Relaxed structures: TiCoSi

In TiCoSi, a fraction x of the Co atoms was replaced by Ru. Every composition used one cell of 9 atoms with 3 of these sites, and the atoms and the lattice relaxed.

TiCoSi (P-62m), relaxed in SG4 (VASP):
{"group": "P-62m", "cell": {"a": 5.96, "c": 3.679}, "sites": [["Co", "3g", 0, 0.7579, 0.5], ["Si", "1a", 0, 0, 0], ["Si", "2d", "1/3", "2/3", 0.5], ["Ti", "3f", 0, 0.4344, 0]]}

Ti3Co2RuSi3 (Amm2), unstable to distortion according to a learned potential, relaxed in PBEsol (VASP):
{"group": "Amm2", "cell": {"a": 3.635, "b": 10.426, "c": 6.197}, "sites": [["Co", "4e", 0.5, 0.1228, 0.1244], ["Ru", "2b", 0.5, 0, 0.7596], ["Si", "2a", 0, 0, 0.0231], ["Si", "4e", 0.5, 0.1716, 0.4905], ["Ti", "2a", 0, 0, 0.4306], ["Ti", "4d", 0, 0.211, 0.7785]]}

Ti3Co2RuSi3 (Amm2), unstable to distortion according to a learned potential, relaxed in SG4 (VASP):
{"group": "Amm2", "cell": {"a": 3.635, "b": 10.431, "c": 6.198}, "sites": [["Co", "4e", 0.5, 0.1227, 0.1244], ["Ru", "2b", 0.5, 0, 0.7596], ["Si", "2a", 0, 0, 0.0226], ["Si", "4e", 0.5, 0.1715, 0.4907], ["Ti", "2a", 0, 0, 0.4301], ["Ti", "4d", 0, 0.2109, 0.7788]]}

Ti3CoRu2Si3 (Amm2), unstable to distortion according to a learned potential, relaxed in PBEsol (VASP):
{"group": "Amm2", "cell": {"a": 3.554, "b": 11.017, "c": 6.21}, "sites": [["Co", "2b", 0.5, 0, 0.7492], ["Ru", "4e", 0.5, 0.1235, 0.1223], ["Si", "2a", 0, 0, 0.974], ["Si", "4e", 0.5, 0.1615, 0.5103], ["Ti", "2a", 0, 0, 0.4162], ["Ti", "4d", 0, 0.2138, 0.7976]]}

Ti3CoRu2Si3 (Amm2), unstable to distortion according to a learned potential, relaxed in SG4 (VASP):
{"group": "Amm2", "cell": {"a": 3.555, "b": 11.018, "c": 6.211}, "sites": [["Co", "2b", 0.5, 0, 0.7493], ["Ru", "4e", 0.5, 0.1235, 0.1221], ["Si", "2a", 0, 0, 0.9747], ["Si", "4e", 0.5, 0.1616, 0.51], ["Ti", "2a", 0, 0, 0.4164], ["Ti", "4d", 0, 0.2135, 0.7976]]}

TiRuSi (P-62m), unstable to distortion according to a learned potential, relaxed in SG4 (VASP):
{"group": "P-62m", "cell": {"a": 6.439, "c": 3.501}, "sites": [["Ru", "3g", 0, 0.7492, 0.5], ["Si", "1a", 0, 0, 0], ["Si", "2d", "1/3", "2/3", 0.5], ["Ti", "3f", 0, 0.4143, 0]]}
